Relaxed structures: Zn2STe

One point defect at a time was put into Zn2STe: S vacancy (site 1 of 3); S-on-Zn antisite (site 2 of 6). The perfect cell has 36 atoms. Its lattice was held, and the atoms relaxed.

Zn2STe (Cm), relaxed in HSE06:
{"group": "Cm", "cell": {"a": 7.09, "b": 4.093, "c": 20.268, "beta": 96.7}, "sites": [["S", "2a", 0.2323, 0.5, 0.1968], ["S", "2a", 0.2376, 0, 0.713], ["S", "2a", 0.349, 0, 0.0471], ["Te", "2a", 0.3494, 0.5, 0.5483], ["Te", "2a", 0.4553, 0, 0.3657], ["Te", "2a", 0.4607, 0.5, 0.8819], ["Zn", "2a", 0.0046, 0, 0.0139], ["Zn", "2a", 0.2711, 0.5, 0.3131], ["Zn", "2a", 0.2765, 0, 0.8293], ["Zn", "2a", 0.388, 0, 0.1639], ["Zn", "2a", 0.3934, 0.5, 0.6802], ["Zn", "2a", 0.4989, 0, 0.4966]]}

A neutral S vacancy (site 1 of 3) in Zn2STe (Cm), 36-atom cell, relaxed in HSE06:
35
Lattice="-6.14 -3.545 0 -6.14 3.545 0 2.0467 -1.1817 -20.1294" pbc="T T T"
Zn -6.271 -1.106 -19.838
Zn 1.946 -1.172 -19.731
Zn -2.106 -1.101 -19.732
S -4.185 -2.311 -19.125
S -8.259 -2.269 -19.014
S -6.258 1.197 -19.012
Zn -4.627 -2.056 -16.882
Zn -8.138 -2.219 -16.61
Zn -6.248 1.061 -16.607
S -0.062 -0.025 -16.082
S -4.104 0.066 -16.081
Zn -7.859 -0.187 -14.575
Zn -6.009 -3.604 -13.705
Zn -3.976 -0.083 -13.705
Te -3.778 -2.544 -12.98
Te -8.062 -2.3 -12.853
Te -6.131 1.044 -12.851
Zn -3.981 -2.427 -10.312
Zn -8.125 -2.353 -10.196
Zn -6.117 1.124 -10.194
Te -6.061 -3.565 -9.193
Te -4.034 -0.057 -9.193
Te -8.145 -0.024 -9.074
Zn -6.122 -3.543 -6.504
Zn -4.085 -0.016 -6.504
Zn -8.182 -0.002 -6.423
S -6.126 -1.19 -5.756
S -2.038 -1.168 -5.77
S -4.101 2.35 -5.77
Zn -6.153 -1.174 -3.396
Zn -2.079 -1.14 -3.418
Zn -4.146 2.37 -3.418
Te -8.23 0.025 -2.362
Te -4.124 0.027 -2.29
Te -0.039 0.013 -2.29

A neutral S vacancy (site 1 of 3) in Zn2STe (Cm), 36-atom cell, relaxed in PBEsol (doubtful: it relaxed to a cell whose proportions differ from the given one's by over 8%):
35
Lattice="-6.0619 -3.5003 -0.0001 -6.0619 3.5003 0.0001 2.0206 -1.1671 -19.8705" pbc="T T T"
Zn -6.194 -1.091 -19.563
Zn 1.913 -1.16 -19.454
Zn -2.08 -1.078 -19.454
S -4.135 -2.28 -18.879
S -8.158 -2.235 -18.747
S -6.186 1.182 -18.746
Zn -4.582 -2.022 -16.659
Zn -8.038 -2.155 -16.362
Zn -6.198 1.035 -16.361
S -0.073 -0.03 -15.869
S -4.053 0.078 -15.869
Zn -7.739 -0.197 -14.473
Zn -5.918 -3.569 -13.536
Zn -3.91 -0.09 -13.536
Te -3.694 -2.534 -12.841
Te -7.945 -2.255 -12.703
Te -6.061 1.009 -12.702
Zn -3.92 -2.403 -10.207
Zn -8.023 -2.311 -10.077
Zn -6.05 1.105 -10.076
Te -5.981 -3.519 -9.094
Te -3.984 -0.061 -9.093
Te -8.045 -0.021 -8.943
Zn -6.044 -3.498 -6.427
Zn -4.034 -0.016 -6.426
Zn -8.078 -0.003 -6.32
S -6.045 -1.177 -5.683
S -2.011 -1.15 -5.701
S -4.051 2.317 -5.7
Zn -2.052 -1.122 -3.374
Zn -4.096 2.339 -3.374
Zn -6.073 -1.16 -3.348
Te -8.126 0.025 -2.325
Te -4.07 0.028 -2.246
Te -0.039 0.011 -2.246

A neutral S vacancy (site 1 of 3) in Zn2STe (Cm), 36-atom cell, relaxed in r2SCAN:
35
Lattice="-6.1074 -3.5261 0 -6.1074 3.5261 0 2.0358 -1.1754 -20.0129" pbc="T T T"
Zn -6.243 -1.097 -19.714
Zn 1.931 -1.167 -19.602
Zn -2.095 -1.09 -19.602
S -4.164 -2.298 -19.011
S -8.218 -2.251 -18.887
S -6.232 1.189 -18.886
Zn -4.615 -2.037 -16.785
Zn -8.092 -2.168 -16.489
Zn -6.245 1.035 -16.487
S -0.068 -0.025 -15.992
S -4.085 0.071 -15.992
Zn -7.797 -0.199 -14.536
Zn -5.969 -3.591 -13.64
Zn -3.946 -0.087 -13.64
Te -3.749 -2.536 -12.921
Te -8.01 -2.29 -12.788
Te -6.092 1.031 -12.787
Zn -3.956 -2.417 -10.266
Zn -8.081 -2.337 -10.143
Zn -6.088 1.115 -10.142
Te -6.027 -3.547 -9.15
Te -4.012 -0.058 -9.15
Te -8.102 -0.024 -9.019
Zn -6.089 -3.525 -6.469
Zn -4.063 -0.016 -6.469
Zn -8.137 -0.003 -6.379
S -6.091 -1.185 -5.719
S -2.026 -1.161 -5.735
S -4.079 2.336 -5.735
Zn -6.12 -1.168 -3.37
Zn -2.068 -1.132 -3.395
Zn -4.126 2.357 -3.395
Te -8.187 0.025 -2.345
Te -4.102 0.028 -2.269
Te -0.04 0.012 -2.269

A neutral S-on-Zn antisite (site 2 of 6) in Zn2STe (Cm), 36-atom cell, relaxed in HSE06:
36
Lattice="-6.14 -3.545 0 -6.14 3.545 0 2.0467 -1.1817 -20.1294" pbc="T T T"
Zn -6.135 -1.231 -19.918
Zn -2.031 -1.259 -19.837
Zn -4.108 2.294 -19.837
S -4.099 -2.414 -19.174
S -6.137 1.117 -19.152
S -2.038 1.13 -19.197
Zn -8.176 -2.357 -16.862
Zn -4.101 -2.353 -16.834
Zn -6.135 1.178 -16.816
S -8.187 0.001 -16.157
S -4.074 0.024 -16.151
S -6.151 -3.529 -16.15
Zn -6.182 -3.447 -13.819
Zn -8.186 0.035 -13.833
Zn -4.055 0.109 -13.82
Te -4.092 -2.276 -12.824
Te -6.143 1.264 -12.793
Te -8.184 -2.264 -12.638
Zn -4.128 -2.125 -10.234
Zn -5.989 1.436 -10.196
Zn -8.154 -2.253 -9.948
Te -8.15 0.326 -9.157
Te -6.042 -3.374 -9.045
Te -4.104 0.145 -9.037
S -8.523 0.596 -6.728
Zn -5.844 -3.676 -6.362
Zn -4.329 -0.171 -6.348
S -2.054 -1.036 -5.961
S -6.02 -1.523 -5.706
S -4.263 1.981 -5.65
Zn -2.036 -1.364 -3.48
Zn -6.085 -1.387 -3.441
Zn -4.141 2.151 -3.386
Te -8.176 -0.18 -2.451
Te -4.066 -0.203 -2.337
Te -0.025 -0.18 -2.339

A neutral S-on-Zn antisite (site 2 of 6) in Zn2STe (Cm), 36-atom cell, relaxed in PBEsol (doubtful: it relaxed to a cell whose proportions differ from the given one's by over 8%):
36
Lattice="-6.0619 -3.5003 -0.0001 -6.0619 3.5003 0.0001 2.0206 -1.1671 -19.8705" pbc="T T T"
Zn -6.052 -1.193 -19.652
Zn -2.003 -1.217 -19.582
Zn -4.046 2.29 -19.581
S -2.007 1.133 -18.956
S -4.041 -2.365 -18.934
S -6.053 1.124 -18.918
Zn -8.071 -2.335 -16.641
Zn -4.046 -2.329 -16.614
Zn -6.053 1.161 -16.604
S -8.079 -0.008 -15.967
S -0.008 0.003 -15.95
S -4.023 0.014 -15.95
Zn -8.082 0.008 -13.67
Zn -6.104 -3.447 -13.643
Zn -4.017 0.077 -13.643
Te -4.042 -2.286 -12.664
Te -6.075 1.209 -12.608
Te -8.083 -2.27 -12.489
Zn -4.028 -2.212 -10.098
Zn -5.939 1.317 -10.028
Zn -8.046 -2.313 -9.853
Te -8.046 0.184 -8.991
Te -5.961 -3.405 -8.926
Te -4.038 0.049 -8.922
S -8.584 0.596 -6.569
Zn -5.818 -3.555 -6.279
Zn -4.222 -0.134 -6.273
S -2.016 -0.958 -5.801
S -5.985 -1.396 -5.67
S -4.184 2.043 -5.62
Zn -5.997 -1.312 -3.423
Zn -1.991 -1.286 -3.443
Zn -4.055 2.188 -3.363
Te -8.052 -0.121 -2.415
Te -4.006 -0.141 -2.319
Te 0.001 -0.12 -2.319

A neutral S-on-Zn antisite (site 2 of 6) in Zn2STe (Cm), 36-atom cell, relaxed in r2SCAN:
36
Lattice="-6.1074 -3.5261 0 -6.1074 3.5261 0 2.0358 -1.1754 -20.0129" pbc="T T T"
Zn -6.1 -1.213 -19.805
Zn -2.018 -1.239 -19.72
Zn -4.081 2.294 -19.719
S -4.075 -2.391 -19.065
S -2.023 1.133 -19.086
S -6.101 1.12 -19.044
Zn -8.13 -2.348 -16.763
Zn -4.078 -2.343 -16.737
Zn -6.099 1.169 -16.722
S -6.116 -3.517 -16.059
S -8.142 -0.005 -16.071
S -4.051 0.018 -16.06
Zn -8.143 0.024 -13.761
Zn -6.144 -3.45 -13.74
Zn -4.039 0.089 -13.741
Te -4.069 -2.284 -12.749
Te -6.113 1.237 -12.715
Te -8.14 -2.27 -12.58
Zn -4.074 -2.18 -10.166
Zn -5.974 1.368 -10.124
Zn -8.106 -2.295 -9.915
Te -8.1 0.243 -9.079
Te -6.008 -3.402 -9
Te -4.074 0.095 -8.995
S -8.56 0.619 -6.638
Zn -5.841 -3.619 -6.333
Zn -4.288 -0.147 -6.325
S -2.042 -0.979 -5.874
S -5.993 -1.471 -5.685
S -4.259 2.003 -5.629
Zn -2.016 -1.315 -3.458
Zn -6.046 -1.347 -3.432
Zn -4.108 2.175 -3.374
Te -8.125 -0.145 -2.446
Te -4.042 -0.166 -2.325
Te -0.012 -0.144 -2.325
